Computed properties of Sr2OIBr (Ima2)

This crystal was derived from Sr2OI2 (Ibam) by replacing 50% of the I by Br in an ordered pattern.

Our DFT code relaxed the cell in r2SCAN, with our DFT code's soft PAW datasets, plane waves to 500 eV, Gaussian smearing of 0.02 eV. That geometry also served for the hybrid HSE06 (Quantum ESPRESSO). A copy was also relaxed with PBEsol (our DFT code).

Computing times, on virtual CPUs of a shared AMD EPYC server
Method | k-points | One run
r2SCAN (our DFT code) | 5×5×5 | 1.8 min on 1 CPU
PBEsol (our DFT code) | 5×5×5 | 65 s on 1 CPU
TASK (GPAW) | 5×5×5 | not given
r2SCAN+D3(BJ) (our DFT code) | 5×5×5 | 57 s on 1 CPU
HSE06 (Quantum ESPRESSO) | 3×3×3 | not given
DSH (our DFT code) | 3×3×3 | 62 s on 2 CPUs
One run is the wall time to compute the 10-atom cell from scratch, at fixed geometry with those k-points, plus any analysis of its bands, orbitals and charges, which differs between methods. One run of DSH (our DFT code) leaves out the run for its permittivity.

Spin-orbit coupling is left out of the properties listed below, though the crystal holds I. The formation energy's elemental references include the Br2 molecule and the I2 molecule.

The crystal is orthorhombic (Ima2). Its primitive cell in extended XYZ format, in Å:
10
Lattice="-6.2531 -3.1857 -3.7958 6.2531 -3.1857 3.7958 -6.2531 3.1857 3.7958" pbc="T T T"
O -6.253 -1.593 3.755
O -6.253 1.593 3.755
Sr -1.208 -3.186 1.223
Sr -5.164 0 2.39
Sr -5.045 -3.186 -2.572
Sr -1.089 0 6.186
Br -4.364 -3.186 1.246
Br -8.142 0 1.246
I -1.821 0 2.773
I 1.821 -3.186 2.773

Band gap (eV): r2SCAN gives 4.08, HSE06 gives 4.62, PBEsol gives 3.43
Formation energy (eV/atom): r2SCAN gives −2.621, PBEsol gives −2.421
Volume per atom (Å³): r2SCAN gives 30.25, PBEsol gives 28.83
Mean static permittivity: r2SCAN gives 10.7, PBEsol gives 11.0
Bulk modulus (GPa): PBEsol gives 28

In r2SCAN the gap is direct. The hybrid DSH in our DFT code disagrees on the band gap, giving 6.11 eV.

At 0 K, r2SCAN finds no imaginary vibration at the zone centre. Its r2SCAN energy of mixing from Sr2OI2 and Sr2OBr2 in the Ibam structure is +8 meV/atom.